Tetragonal Al4CN2Se from first principles

Al4CN2Se was derived from Al4CN2O (I-42m) by replacing O by Se.

HSE06: hybrid DFT (VASP), gave the structure
r2SCAN: meta-GGA DFT (VASP), relaxed for itself
RPA@r2SCAN: random-phase approximation (VASP), at the HSE06 geometry

Computing times, on virtual CPUs of a shared Intel Xeon server
Method | k-points | One run
HSE06 (VASP) | 4×4×4 | not given
r2SCAN (VASP) | 8×8×8 | not given
mBEEF (VASP) | 8×8×8 | not given
MS2 (GPAW) | 8×8×8 | 2.8 min on 6 CPUs
B3LYP (VASP) | 4×4×4 | not given
RPA@r2SCAN (VASP) | n/a | not given
One run is the wall time to compute the 8-atom cell from scratch, at fixed geometry with those k-points, plus any analysis of its bands, orbitals and charges, which differs between methods. Semilocal runs correct the energies, forces and stresses of HSE06 (VASP) and B3LYP (VASP) for a coarse k-mesh, and a single run's time leaves them out. The RPA's time for a cell covers about twenty starts of its program, on the primitive cell and several k-meshes, which count as one run.

The formation energy's elemental references include diamond-cubic C. The RPA's numerical error is about 5 meV per atom in a crystal with a clear gap and 15 in one without, or at times three times that, so it doesn't resolve smaller differences. The HSE06 k-mesh is coarse, which can put its gap about 0.05 eV off.

The crystal is tetragonal (I-42m). Its primitive cell in POSCAR format:
Al4CN2Se
1.0
-2.3861 2.3861 4.5957
2.3861 -2.3861 4.5957
2.3861 2.3861 -4.5957
C N Se Al
1 2 1 4
Direct
0 0 0
0.25 0.75 0.5
0.75 0.25 0.5
0.5 0.5 0
0.931 0.3529 0
0.6471 0.6471 0.5781
0.3529 0.931 0
0.069 0.069 0.4219

At 0 K, PBEsol in the program VASP finds no imaginary vibration at the zone centre.

Property | Method and value
Band gap (eV) | HSE06 gives 1.33, r2SCAN gives 0.86
Formation energy (eV/atom) | HSE06 gives −0.831, r2SCAN gives −0.924, RPA@r2SCAN gives −0.917
Volume per atom (Å³) | HSE06 gives 13.08, r2SCAN gives 13.12
Bulk modulus (GPa) | HSE06 gives 151, r2SCAN gives 151

In HSE06 the gap is nearly direct; the valence edge is mainly C p and Se p; the conduction edge is mainly N s, Al p and Al s. The hybrid B3LYP in the program VASP disagrees on the band gap, giving 1.99 eV. PBEsol+D3(BJ) in the program Quantum ESPRESSO disagrees on the band gap, giving 0.31 eV.